Relaxed structures from a DFT study of Sb on Ca's site in CaF2 (Fm-3m)

They can include metastable forms and reference structures, such as a clean host or a free molecule. Learned potentials proposed many of the starting structures, and made any amorphous part.

A periodic cell (Ca19F40Sb, charge -3), relaxed in HSE06:
60
Lattice="-2.7192 5.4383 8.1575 8.1575 5.4383 2.7192 -8.1575 5.4383 -2.7192" pbc="T T T"
F -6.61 6.951 -1.189
Ca -2.711 2.664 -0.118
Ca -5.434 5.44 -0.011
Ca -2.737 8.223 0.074
F -1.331 6.678 1.205
F -4.044 4.049 1.28
F -1.32 4.055 1.3
F -4.101 6.776 1.298
F 1.357 4.113 1.413
F 4.016 4.084 1.368
F -6.753 6.815 1.449
F 1.264 6.78 1.401
F 3.838 6.802 1.394
F -4.329 9.541 1.35
F 1.577 9.317 1.598
F -2.242 8.626 2.268
Ca -2.664 5.408 2.607
Sb 7.202 5.437 2.694
Ca 2.662 5.468 2.742
Ca -0.065 8.188 2.71
Ca -2.722 10.785 2.651
Ca 0.071 2.731 2.759
Ca -5.375 8.131 2.802
F -3.981 6.653 3.926
F -9.348 9.377 3.897
F -1.351 4.067 3.993
F -1.315 6.713 4.001
F -3.995 12.204 4.037
F 1.292 4.094 4.136
F 1.338 6.844 4.104
F 4.033 6.812 4.093
F -6.717 9.547 4.095
F -4.032 9.552 4.083
F -1.272 12.203 4.147
F 1.405 9.556 4.178
F 6.706 6.999 4.336
F -1.257 9.553 4.273
Ca -2.726 8.113 5.402
Ca 2.761 8.167 5.441
Ca -2.638 13.56 5.377
Ca 0.004 5.452 5.466
Ca -5.34 10.865 5.467
Ca 0.055 10.879 5.509
F -4.947 7.702 5.854
F -1.106 7.039 6.57
F 4.153 9.467 6.673
F -3.99 12.222 6.742
F 1.491 6.787 6.824
F -6.721 9.6 6.79
F -3.898 9.609 6.829
F -1.304 12.23 6.846
F 1.358 12.242 6.813
F -6.685 12.254 6.792
F 1.449 9.525 6.855
F -1.244 9.577 6.902
Ca 0.034 8.132 8.178
Ca -2.649 10.878 8.152
Ca 2.701 10.974 8.227
Ca 0 13.667 8.168
F 3.976 9.298 9.22

A periodic cell (Ca19F40Sb, charge -4, net moment 1 μB), relaxed in HSE06:
60
Lattice="-2.7192 5.4383 8.1575 8.1575 5.4383 2.7192 -8.1575 5.4383 -2.7192" pbc="T T T"
F -4.205 6.902 -1.357
F -6.742 6.979 -1.195
Ca -2.719 2.786 -0.026
Ca -5.507 5.519 -0.027
F -2.023 6.289 0.035
Ca -2.908 8.318 -0.029
F -4.069 4.252 1.326
F -4.316 6.947 1.294
F -4.16 9.763 1.293
F -1.383 4.081 1.365
F 1.367 4.092 1.368
F 4.013 4.302 1.365
F -6.888 6.959 1.465
F 0.018 6.28 2.011
F 2.105 8.117 2.123
F -2.148 8.171 2.104
Ca -2.539 5.821 2.481
Ca 2.49 5.816 2.533
Ca -2.703 10.943 2.632
Ca -0.014 2.793 2.712
Ca -5.435 8.351 2.709
Ca -0.012 8.315 2.9
F -3.982 6.96 3.948
F -1.385 12.335 3.934
F -1.363 4.302 4.022
F 3.967 6.957 3.976
F 1.35 4.254 4.061
F -6.55 6.932 4.121
F 6.628 6.96 4.115
F -4.064 9.691 4.079
F -1.337 9.743 4.129
F -6.713 9.757 4.117
F 1.318 9.758 4.138
F -1.339 6.904 4.204
F 1.31 6.945 4.305
Ca -2.704 13.759 5.23
Ca -2.707 8.229 5.426
Ca 2.725 8.353 5.422
Ca -0.007 5.527 5.508
Ca -5.212 11.252 5.593
Ca -0.164 11.248 5.655
F -4.842 13.63 5.983
F -0.576 13.555 6.039
F -2.792 11.727 6.13
F 4.127 6.937 6.547
F -4.125 6.963 6.611
F -1.19 6.98 6.74
F 4.143 9.765 6.684
F -4.095 9.519 6.771
F -1.347 9.532 6.773
F -6.746 9.737 6.77
F 1.352 9.686 6.794
F 1.472 6.954 6.875
Ca -2.728 10.776 8.148
F -0.704 11.718 8.106
Sb -2.709 15.275 8.141
Ca 0 8.236 8.159
Ca 2.806 10.934 8.158
Ca 0.201 13.748 8.159
F 1.5 12.328 9.484

A periodic cell (Ca19F40Sb, charge -5), relaxed in HSE06:
60
Lattice="-2.7192 5.4383 8.1575 8.1575 5.4383 2.7192 -8.1575 5.4383 -2.7192" pbc="T T T"
F -5.947 7.641 -0.407
Ca -5.5 5.465 -0.081
Ca -2.754 8.123 -0.052
Sb 0.028 0.874 0.029
Ca -2.595 2.674 -0.036
Ca -0.002 5.512 0.027
F -1.432 4.239 1.198
F -3.979 6.65 1.214
F -4.204 3.966 1.279
F -4.192 9.358 1.328
F 3.993 4.107 1.377
F -1.34 6.766 1.365
F 1.336 6.767 1.364
F 1.17 4.242 1.452
F -6.69 6.511 1.644
F 3.96 6.721 1.609
F -1.629 9.239 1.585
F 1.569 9.229 1.659
Ca -0.044 2.671 2.637
Ca -2.773 5.287 2.627
Ca -5.441 8.04 2.733
Ca -2.633 10.893 2.685
Ca 2.601 5.287 2.787
Ca -0.078 8.126 2.778
F -4.235 6.478 3.807
F -9.244 9.229 3.888
F -1.354 4.101 4.006
F -1.608 6.721 3.989
F 1.195 6.655 4
F -3.975 9.398 3.979
F 1.257 3.978 4.234
F 3.798 6.502 4.226
F -6.676 9.343 4.163
F 1.302 9.361 4.22
F -1.368 9.544 4.187
F -3.92 12.085 4.201
F -1.14 12.161 4.233
F 5.895 7.604 4.914
Ca -5.325 10.724 5.412
Ca -2.647 13.557 5.431
Ca -0.106 5.466 5.525
Ca 2.711 8.043 5.458
Ca -2.646 8.125 5.59
Ca 0.043 10.73 5.575
F -4.88 7.601 5.906
F -0.418 7.64 5.981
F -6.672 12.158 6.584
F 1.634 6.494 6.689
F 4.141 9.337 6.702
F -6.703 9.535 6.827
F -3.896 9.678 6.755
F -4.056 12.206 6.844
F 1.487 9.414 6.923
F -1.382 12.207 6.853
F -1.295 9.681 7.006
F 1.256 12.095 6.979
Ca -0.108 8.125 8.241
Ca 2.778 10.892 8.269
Ca 0.028 13.565 8.255
F 3.873 9.238 9.272

A periodic cell (Ca19F40Sb, charge +3), relaxed in DD-RSH-CAM:
60
Lattice="-2.7192 5.4383 8.1575 8.1575 5.4383 2.7192 -8.1575 5.4383 -2.7192" pbc="T T T"
F -6.8 6.119 -1.503
F -4.25 4.075 -1.268
F -4.174 6.842 -1.275
Ca 0.002 5.442 0.031
Ca -2.745 8.085 0.044
Sb -0.003 10.884 0.019
Ca -2.77 2.804 0.073
Ca -5.327 5.464 0.186
F -0.806 1.553 0.99
F 0.735 9.324 1.008
F -1.448 10.196 1.111
F -6.802 6.837 1.282
F 1.428 3.951 1.381
F 1.431 6.728 1.391
F -4.023 9.466 1.393
F -4.044 4.086 1.491
F -1.354 4.154 1.474
F -4.036 6.783 1.484
F -1.347 6.927 1.463
Ca 2.839 5.416 2.721
Ca 0.002 2.84 2.818
Ca 0.064 8.019 2.844
Ca -5.438 8.156 2.754
Ca -2.881 10.848 2.83
Ca -2.696 5.459 2.869
F -1.388 9.482 3.947
F -1.423 12.229 3.936
F 1.377 9.506 3.982
F 1.433 4.1 4.083
F 1.483 6.771 4.106
F 4.226 6.806 4.107
F -6.858 9.466 4.116
F -4.152 9.535 4.146
F -4.197 12.211 4.12
F -4.07 6.835 4.216
F -1.329 4.047 4.267
F -1.293 6.79 4.285
F -9.468 10.152 4.35
Ca 0.16 5.412 5.4
Ca -2.721 8.271 5.409
Ca -0.019 10.896 5.35
Ca -2.778 13.466 5.38
Ca 2.723 8.163 5.469
Ca -5.556 10.856 5.503
F 1.333 9.525 6.726
F -1.361 9.59 6.745
F 1.321 12.217 6.74
F 1.223 6.805 6.836
F -4.141 9.398 6.843
F -4.144 12.175 6.834
F -1.37 12.364 6.757
F 4.066 9.506 6.947
F -4.055 6.198 6.985
F -1.86 6.972 7.22
F -3.531 14.813 7.155
Ca 2.62 10.9 8.04
Ca 0.059 8.246 8.144
Ca 0.029 13.515 8.178
F 1.529 9.516 9.49
F 1.458 12.277 9.498

A periodic cell (Ca19F40Sb, charge +2, net moment 1 μB), relaxed in DD-RSH-CAM:
60
Lattice="-2.7192 5.4383 8.1575 8.1575 5.4383 2.7192 -8.1575 5.4383 -2.7192" pbc="T T T"
F -6.929 6.674 -1.485
F -4.156 4.073 -1.334
F -4.155 6.805 -1.333
Sb 0.001 0.001 0.001
Ca -2.764 2.776 0.016
Ca 0.001 5.439 0.001
Ca -2.764 8.102 0.015
Ca -5.407 5.439 0.064
F -1.235 9.643 1.226
F 1.225 9.639 1.235
F -6.798 6.812 1.297
F 1.396 4.049 1.354
F -4.07 4.091 1.4
F -1.353 4.051 1.396
F -4.071 6.786 1.4
F -1.353 6.83 1.396
F 1.396 6.828 1.355
F -4.015 9.504 1.359
Ca 2.775 5.439 2.715
Ca -5.437 8.158 2.72
Ca 0.015 2.776 2.765
Ca -2.713 5.439 2.775
Ca 0.016 8.102 2.765
Ca -2.782 10.877 2.75
F 6.926 6.678 3.945
F -1.384 9.511 4.001
F 1.359 9.505 4.016
F -1.384 12.243 4.002
F 1.4 4.092 4.072
F -4.076 6.812 4.143
F 1.401 6.787 4.072
F 4.143 6.812 4.078
F -6.86 9.504 4.081
F -4.117 9.53 4.087
F -4.118 12.225 4.087
F -1.333 4.073 4.157
F -1.333 6.805 4.157
F -9.64 9.643 4.214
Ca 0.064 5.439 5.408
Ca -2.733 8.214 5.394
Ca 2.72 8.158 5.439
Ca -5.492 10.877 5.444
Ca -0.004 10.878 5.384
Ca -2.733 13.54 5.394
F 1.297 6.812 6.8
F -4.113 9.487 6.804
F -1.365 9.489 6.763
F 1.353 9.53 6.759
F 1.353 12.225 6.759
F -4.113 12.266 6.804
F -1.364 12.268 6.763
F -3.945 6.674 6.925
F -1.486 6.678 6.933
F 4.081 9.505 6.862
Ca 0.047 8.215 8.143
Ca 2.69 10.877 8.095
Ca 0.046 13.54 8.144
F 1.439 9.511 9.492
F 1.438 12.244 9.492
F 4.216 9.639 9.643

A periodic cell (Ca19F40Sb, charge +1), relaxed in DD-RSH-CAM:
60
Lattice="-2.7192 5.4383 8.1575 8.1575 5.4383 2.7192 -8.1575 5.4383 -2.7192" pbc="T T T"
F -6.852 6.766 -1.397
F -4.125 4.078 -1.347
F -4.126 6.801 -1.347
Ca -2.762 2.756 0.007
Ca -5.432 5.438 0.038
Ca -0.013 5.44 0
Ca -2.76 8.122 0.007
F -6.812 6.805 1.334
F 1.308 9.55 1.324
F -1.337 9.551 1.321
F -4.089 4.087 1.379
F -1.37 4.068 1.376
F 1.363 4.069 1.357
F -4.089 6.791 1.379
F -1.371 6.808 1.377
F 1.364 6.808 1.357
F -4.067 9.51 1.359
Ca -0.005 2.756 2.749
Ca -2.728 5.439 2.747
Ca 2.733 5.439 2.715
Sb 8.143 5.438 2.718
Ca -0.006 8.122 2.746
Ca -5.452 8.158 2.719
Ca -2.771 10.876 2.739
F 6.823 6.765 4.037
F -1.385 9.516 4.045
F -1.386 12.239 4.044
F -1.36 4.078 4.111
F 1.366 4.087 4.076
F -4.091 6.806 4.105
F -1.36 6.801 4.113
F 1.366 6.792 4.076
F 4.092 6.805 4.078
F -9.566 9.55 4.117
F -6.835 9.51 4.08
F -4.111 9.525 4.082
F 1.345 9.51 4.054
F -4.111 12.229 4.081
Ca 0.026 5.438 5.419
Ca -2.739 8.194 5.409
Ca 2.706 8.158 5.438
Ca -5.479 10.877 5.442
Ca -0.017 10.878 5.411
Ca -2.739 13.561 5.411
F -4.051 6.764 6.837
F -1.411 6.765 6.838
F 1.321 6.806 6.798
F -4.109 9.507 6.8
F -1.375 9.507 6.781
F 1.344 9.525 6.779
F 4.066 9.51 6.823
F -4.11 12.246 6.8
F -1.375 12.246 6.78
F 1.344 12.229 6.779
Ca 2.687 10.877 8.119
Ca 0.015 8.194 8.15
Ca 0.014 13.561 8.15
F 1.38 9.516 9.505
F 1.381 12.239 9.504
F 4.104 9.551 9.553

A periodic cell (Ca19F40Sb, net moment 1 μB), relaxed in DD-RSH-CAM:
60
Lattice="-2.7192 5.4383 8.1575 8.1575 5.4383 2.7192 -8.1575 5.4383 -2.7192" pbc="T T T"
Sb -8.144 5.45 -2.708
F -4.096 4.083 -1.359
F -6.505 7.101 -1.055
Ca -2.738 2.749 0.007
Ca 0.007 5.445 0.008
Ca -5.409 5.476 0.041
Ca -2.733 8.134 -0.023
F -4.074 4.092 1.336
F -1.369 4.078 1.377
F 3.997 4.107 1.383
F 1.318 4.19 1.369
F -4.069 6.807 1.38
F -1.35 6.819 1.364
F 4.109 6.805 1.372
F 1.376 6.854 1.368
F -4.056 9.522 1.37
F -1.341 9.54 1.403
F 1.343 9.532 1.351
F -6.809 6.795 1.472
Ca -2.703 5.447 2.722
Ca 2.723 5.454 2.723
Ca 0.006 8.147 2.748
Ca -5.426 8.158 2.735
Ca -2.742 10.883 2.739
Ca 0.029 2.763 2.761
F -1.34 4.093 4.112
F 1.386 4.095 4.099
F -4.066 6.807 4.101
F -1.346 6.806 4.08
F 1.364 6.804 4.086
F 4.075 6.812 4.088
F 6.769 6.794 4.076
F -9.477 9.539 4.102
F -6.779 9.519 4.083
F -4.067 9.523 4.087
F -1.359 9.524 4.093
F 1.362 9.521 4.07
F -4.088 12.234 4.073
F -1.364 12.236 4.062
Ca 0.037 5.447 5.435
Ca -2.713 8.178 5.429
Ca 2.723 8.173 5.438
Ca -5.427 10.875 5.449
Ca -2.735 13.568 5.41
Ca 0 10.883 5.45
F 4.106 9.534 6.699
F -4.051 6.796 6.821
F -1.355 6.796 6.766
F 1.356 6.808 6.801
F -4.081 9.479 6.804
F -1.354 9.514 6.806
F 1.365 9.526 6.792
F -4.022 12.141 6.802
F -6.703 12.218 6.79
F 1.371 12.238 6.836
F -1.337 12.253 6.795
Ca 2.707 10.853 8.132
Ca 0.028 8.196 8.191
Ca 0.036 13.581 8.162
F 3.804 9.232 9.23

A periodic cell (Ca19F40Sb, charge -1), relaxed in DD-RSH-CAM:
60
Lattice="-2.7192 5.4383 8.1575 8.1575 5.4383 2.7192 -8.1575 5.4383 -2.7192" pbc="T T T"
F -6.853 6.994 -1.363
Ca -5.42 5.464 -0.1
Ca -2.741 2.757 -0.033
Ca -2.682 8.255 -0.027
F -4.109 4.149 1.293
F 1.336 4.126 1.323
F -1.387 4.152 1.293
F -6.82 6.844 1.292
F -4.091 6.85 1.287
F -1.37 6.79 1.339
F 1.294 6.761 1.292
F -4.184 9.592 1.294
F -1.594 9.36 1.569
F 1.613 9.225 1.691
Ca -5.443 8.191 2.631
Ca -0.085 2.787 2.693
Ca -2.74 5.499 2.653
Ca 2.671 5.514 2.658
Ca -0.049 8.204 2.719
Ca -2.742 10.926 2.657
F -9.56 9.49 3.853
F 1.301 4.12 4.011
F -1.397 4.155 3.99
F 1.321 6.829 4.027
F -4.084 6.85 3.973
F 4.01 6.86 4.033
F -6.75 9.53 3.95
F -4.105 9.576 4.02
F -4.152 12.282 4.023
F 6.661 6.972 4.141
F -1.398 9.604 4.141
F -1.404 12.296 4.078
F -1.37 6.855 4.152
F 1.307 9.596 4.17
Ca 0.05 5.448 5.372
Ca -2.802 8.242 5.38
Ca 2.686 8.238 5.363
F -8.354 10.854 5.437
Ca -5.511 10.933 5.387
Ca -0.026 10.941 5.422
Ca -2.812 13.612 5.359
F -4.281 6.987 6.623
F 1.302 6.932 6.684
F -4.038 9.622 6.73
F 4.059 9.572 6.674
F 1.343 12.304 6.747
F -6.649 9.548 6.773
F -1.336 9.46 6.788
F 1.351 9.601 6.818
F -4.087 12.265 6.753
F -1.374 12.267 6.77
F -6.746 12.368 6.791
Sb -2.172 5.743 7.837
Ca -2.735 10.916 8.112
Ca 2.695 10.953 8.113
Ca 0.065 8.254 8.177
Ca 0.004 13.698 8.157
F 3.949 9.483 9.305
F 1.317 9.613 9.501
F 1.264 12.291 9.468

A periodic cell (Ca19F40Sb, charge -2, net moment 1 μB), relaxed in DD-RSH-CAM:
60
Lattice="-2.7192 5.4383 8.1575 8.1575 5.4383 2.7192 -8.1575 5.4383 -2.7192" pbc="T T T"
F -6.525 7.176 -0.994
Ca -5.444 5.482 -0.103
Ca -2.767 2.772 -0.023
Ca -2.704 8.241 -0.029
F -4.12 4.146 1.284
F -1.42 4.178 1.259
F 1.279 4.193 1.318
F -1.391 6.805 1.307
F 1.274 6.802 1.322
F -4.102 6.854 1.295
F 3.966 6.853 1.347
F -4.193 9.59 1.307
F 3.969 4.164 1.355
F -6.844 6.812 1.47
F -1.596 9.378 1.541
F 1.555 9.308 1.622
Ca -0.064 2.771 2.702
Ca -2.739 5.509 2.652
Ca 2.632 5.5 2.666
Ca -5.463 8.19 2.653
Ca -0.042 8.22 2.687
Ca -2.737 10.93 2.661
F -9.205 9.133 3.665
F -1.412 4.176 3.916
F 1.295 4.115 4.036
F 1.296 6.825 4.035
F -4.096 6.858 3.982
F 3.955 6.852 4.029
F -6.641 9.576 3.996
F -4.051 9.58 4.011
F -4.113 12.292 4.019
F -1.37 6.881 4.061
F -1.373 9.604 4.121
F -1.392 12.278 4.116
F 1.315 9.569 4.158
F 6.536 7.063 4.254
F -8.462 11.018 5.28
Ca 0.027 5.417 5.43
Ca -2.765 8.245 5.353
Ca 2.686 8.233 5.375
Ca -5.467 10.945 5.387
Ca -2.762 13.625 5.376
Ca -0.026 10.923 5.461
F -4.329 6.961 6.631
F 4.053 9.589 6.65
F 1.356 6.939 6.676
F -4.055 9.581 6.713
F -4.032 12.224 6.744
F -1.324 9.436 6.77
F -6.693 9.567 6.761
F 1.346 9.583 6.824
F -1.374 12.12 6.823
F -6.649 12.325 6.763
F 1.35 12.304 6.826
Sb -2.321 5.966 7.594
Ca -2.741 10.893 8.112
Ca 2.663 10.916 8.115
Ca -0.016 13.71 8.148
Ca 0.033 8.176 8.214
F 3.816 9.351 9.225

A periodic cell (Ca19F40Sb, charge -3), relaxed in DD-RSH-CAM:
60
Lattice="-2.7192 5.4383 8.1575 8.1575 5.4383 2.7192 -8.1575 5.4383 -2.7192" pbc="T T T"
F -6.567 6.988 -1.148
Ca -2.729 2.683 -0.121
Ca -5.438 5.436 -0.004
Ca -2.757 8.203 0.075
F -1.349 6.665 1.199
F -4.055 4.057 1.281
F -1.333 4.054 1.288
F -4.108 6.77 1.298
F 1.344 4.118 1.417
F 4.008 4.082 1.364
F 1.247 6.758 1.409
F 3.83 6.803 1.393
F -4.333 9.541 1.354
F -6.766 6.814 1.459
F 1.62 9.269 1.646
F -2.212 8.652 2.246
Ca -2.666 5.404 2.608
Sb 7.217 5.431 2.702
Ca 2.661 5.461 2.736
Ca -0.059 8.166 2.724
Ca -2.741 10.788 2.66
Ca 0.062 2.732 2.757
Ca -5.387 8.132 2.793
F -3.986 6.66 3.913
F -9.301 9.343 3.857
F -1.358 4.062 3.978
F -1.321 6.703 3.986
F -3.993 12.203 4.04
F 1.285 4.099 4.127
F 1.345 6.837 4.11
F 4.019 6.815 4.094
F -6.705 9.549 4.098
F -4.035 9.545 4.079
F 1.4 9.563 4.203
F -1.28 12.206 4.159
F 6.707 6.986 4.337
F -1.256 9.551 4.28
Ca -2.726 8.127 5.392
Ca 2.757 8.168 5.444
Ca -2.643 13.567 5.384
Ca 0.009 5.451 5.456
Ca -5.335 10.867 5.467
Ca 0.043 10.886 5.514
F -4.925 7.679 5.875
F -1.06 7.084 6.521
F 4.152 9.465 6.663
F -3.984 12.221 6.737
F 1.504 6.787 6.827
F -6.714 9.605 6.784
F -3.895 9.622 6.82
F -6.681 12.25 6.786
F 1.353 12.242 6.814
F 1.443 9.529 6.855
F -1.239 9.604 6.922
F -1.31 12.224 6.855
Ca 0.032 8.142 8.172
Ca -2.658 10.879 8.156
Ca 2.682 10.977 8.211
Ca 0 13.657 8.166
F 3.973 9.312 9.22

A periodic cell (Ca19F40Sb, charge -4, net moment 1 μB), relaxed in DD-RSH-CAM:
60
Lattice="-2.7192 5.4383 8.1575 8.1575 5.4383 2.7192 -8.1575 5.4383 -2.7192" pbc="T T T"
F -4.196 6.89 -1.356
F -6.706 7.029 -1.152
Ca -2.732 2.807 -0.023
Ca -0.004 5.339 -0.002
Ca -5.483 5.554 -0.007
Ca -2.909 8.293 -0.031
F -2.022 6.275 0.064
F -4.064 4.267 1.336
F -4.314 6.962 1.293
F -4.13 9.745 1.315
F -1.372 4.093 1.367
F 1.369 4.101 1.362
F 4.044 4.277 1.356
F -6.895 6.97 1.484
F 0.027 6.263 2.021
F -2.122 8.113 2.082
F 2.068 8.057 2.072
Ca -2.525 5.827 2.478
Ca 2.49 5.81 2.521
Ca -2.719 10.967 2.646
Ca -0.014 2.813 2.727
Ca -5.438 8.356 2.709
Ca -0.012 8.296 2.901
F -3.978 6.967 3.936
F -1.385 12.325 3.942
F -1.353 4.282 4.045
F 3.948 6.967 3.966
F 1.36 4.266 4.062
F -6.552 6.941 4.12
F -6.752 9.735 4.093
F -4.074 9.702 4.082
F -1.339 9.723 4.108
F 1.347 9.74 4.098
F -1.338 6.901 4.196
F 6.59 7.012 4.152
F 1.308 6.961 4.3
Ca -2.71 13.734 5.219
Ca -2.703 8.252 5.417
Ca 2.727 8.356 5.418
Ca 0.015 5.568 5.487
Ca -5.207 11.261 5.599
Ca -0.174 11.244 5.655
F -4.815 13.536 6.014
F -2.812 11.708 6.131
F -0.631 13.472 6.078
F 4.13 6.946 6.541
F -4.166 7.026 6.57
F -1.146 7.04 6.704
F 4.12 9.75 6.716
F -4.1 9.542 6.781
F -1.355 9.55 6.774
F -6.768 9.717 6.776
F 1.354 9.69 6.782
F 1.483 6.954 6.874
Ca 2.788 10.969 8.139
F -0.695 11.692 8.097
Sb -2.71 15.292 8.143
Ca 0.013 8.254 8.165
Ca 0.206 13.722 8.153
F 1.491 12.323 9.485

A periodic cell (Ca19F40Sb, charge -5), relaxed in DD-RSH-CAM:
60
Lattice="-2.7192 5.4383 8.1575 8.1575 5.4383 2.7192 -8.1575 5.4383 -2.7192" pbc="T T T"
F -5.978 7.622 -0.414
Ca -5.481 5.465 -0.058
Ca -2.763 8.13 -0.051
Sb 0.028 0.826 0.031
Ca -2.594 2.701 -0.049
Ca -0.002 5.499 0.027
F -1.448 4.242 1.188
F -3.958 6.652 1.196
F -4.205 3.973 1.281
F 1.34 6.752 1.349
F -4.225 9.352 1.311
F 3.964 4.131 1.375
F -1.325 6.752 1.368
F 1.161 4.244 1.468
F 3.967 6.751 1.621
F -6.65 6.497 1.676
F -1.703 9.18 1.659
F 1.646 9.169 1.736
Ca -0.059 2.697 2.633
Ca -2.771 5.308 2.626
Ca -5.441 8.055 2.736
Ca -2.653 10.895 2.704
Ca 2.601 5.309 2.787
Ca -0.076 8.132 2.785
F -4.272 6.466 3.779
F -9.166 9.169 3.81
F -1.352 4.125 3.978
F 1.175 6.656 3.979
F -1.615 6.752 3.993
F -3.976 9.406 3.979
F 1.259 3.982 4.232
F -6.642 9.339 4.18
F -1.368 9.567 4.215
F -3.897 12.086 4.224
F -1.127 12.192 4.225
F 3.77 6.487 4.267
F 1.284 9.354 4.254
F 5.897 7.59 4.888
Ca -5.324 10.746 5.414
Ca -2.648 13.565 5.421
Ca -0.081 5.466 5.504
Ca 2.712 8.056 5.457
Ca -2.635 8.149 5.591
Ca 0.041 10.751 5.576
F -4.855 7.588 5.911
F -0.428 7.621 6.011
F 1.666 6.48 6.649
F -6.678 12.19 6.574
F 4.156 9.333 6.668
F -3.887 9.68 6.74
F -6.676 9.561 6.829
F -1.397 12.192 6.848
F 1.485 9.417 6.922
F -4.059 12.193 6.859
F -1.28 9.683 7.014
F 1.234 12.093 7.002
Ca 2.757 10.894 8.247
Ca -0.114 8.148 8.252
Ca 0.038 13.571 8.254
F 3.798 9.18 9.197

A periodic cell (Ca19F40Sb, atomic moments summing to 0.6 μB), relaxed in r2SCAN:
60
Lattice="-2.7192 5.4383 8.1575 8.1575 5.4383 2.7192 -8.1575 5.4383 -2.7192" pbc="T T T"
F -6.801 6.793 -1.363
F -4.095 6.79 -1.356
Ca -2.732 2.74 -0.022
Ca -5.417 5.402 0.036
Ca 0.006 5.432 0.006
Ca -2.74 8.127 0.009
Sb 0.007 10.871 0.007
F -4.073 6.785 1.344
F 1.374 4.03 1.366
F -4.07 4.073 1.382
F -1.349 4.058 1.369
F 4.106 4.073 1.37
F 1.321 6.699 1.363
F -6.796 6.795 1.353
F -1.368 6.798 1.373
F 4.012 6.766 1.385
F -4.083 9.503 1.366
F -1.398 9.512 1.368
F 1.628 9.236 1.641
Ca 0.006 2.731 2.747
Ca -2.7 5.429 2.723
Ca 2.72 5.429 2.726
Ca -5.434 8.146 2.724
Ca -2.752 10.87 2.74
Ca 0.022 8.121 2.754
F -4.052 6.781 3.992
F -1.349 4.074 4.091
F 1.37 4.069 4.086
F -1.344 6.783 4.109
F 1.383 6.788 4.093
F 4.098 6.796 4.09
F 6.807 6.782 4.119
F -9.512 9.518 4.052
F -6.803 9.507 4.08
F -4.089 9.514 4.08
F -1.362 9.518 4.062
F -4.076 12.234 4.086
F -1.361 12.227 4.079
F 1.346 9.524 4.178
Ca 0.045 5.429 5.43
Ca -2.728 8.18 5.417
Ca 2.728 8.156 5.445
Ca -5.428 10.873 5.445
Ca -0.007 10.872 5.447
Ca -2.712 13.57 5.425
F -4.332 7.062 6.531
F -1.309 6.788 6.804
F 1.376 6.8 6.804
F -6.72 9.537 6.784
F -1.34 9.503 6.798
F 1.369 9.517 6.829
F 4.087 9.508 6.817
F -4.029 9.6 6.807
F -1.356 12.242 6.802
F 1.365 12.228 6.79
F -4.081 12.269 6.803
Ca 2.71 10.898 8.137
Ca 0.033 8.175 8.162
Ca 0.026 13.561 8.19
F 4.091 9.504 9.532

A periodic cell (Ca19F40Sb, charge -2, atomic moments summing to 0.5 μB), relaxed in r2SCAN:
60
Lattice="-2.7192 5.4383 8.1575 8.1575 5.4383 2.7192 -8.1575 5.4383 -2.7192" pbc="T T T"
F -4.053 4.041 -1.329
F -4.05 6.721 -1.344
F -6.657 6.897 -1.165
Ca -2.78 2.686 0.05
Ca -5.498 5.389 0.012
Ca -0.045 5.424 0.024
Ca -2.784 8.087 0.041
F -1.409 4.082 1.329
F -4.141 6.741 1.343
F -4.145 4.026 1.395
F 4.066 4.002 1.373
F 1.312 4.064 1.386
F -1.431 6.743 1.35
F 1.28 6.704 1.416
F 3.94 6.702 1.421
F -4.153 9.467 1.385
F -6.85 6.728 1.459
F 1.495 9.29 1.575
F -1.507 9.378 1.594
Ca -0.027 2.631 2.702
Ca 2.659 5.365 2.742
Ca -5.498 8.124 2.741
Ca -2.772 5.371 2.759
Ca -0.017 8.105 2.759
Ca -2.765 10.846 2.786
F -9.175 9.163 3.843
F -1.378 3.99 3.943
F -4.155 6.756 3.937
F -1.384 6.758 3.985
F 1.304 4.02 4.102
F 1.297 6.731 4.113
F 3.95 6.73 4.113
F -6.706 9.496 4.125
F -4.064 9.452 4.098
F -4.072 12.183 4.102
F -1.374 9.47 4.173
F 1.309 9.467 4.182
F -1.369 12.164 4.18
F 6.545 6.921 4.304
Ca -0.103 5.394 5.446
Ca -2.689 13.603 5.429
Ca -2.727 8.04 5.456
Ca 2.649 8.08 5.468
Ca -5.419 10.832 5.467
Ca -0.053 10.82 5.523
F -2.872 5.293 5.68
F -4.471 7.161 6.512
F -1.137 6.973 6.643
F 1.412 6.733 6.835
F 3.953 9.378 6.788
F -4.064 9.61 6.823
F -4.109 12.301 6.778
F -1.403 9.506 6.87
F 1.314 9.477 6.855
F -1.401 12.131 6.871
F 1.322 12.195 6.857
Ca -0.038 8.09 8.199
Ca 2.728 10.872 8.154
Ca -0.015 13.538 8.224
Sb 4.876 10.349 10.49
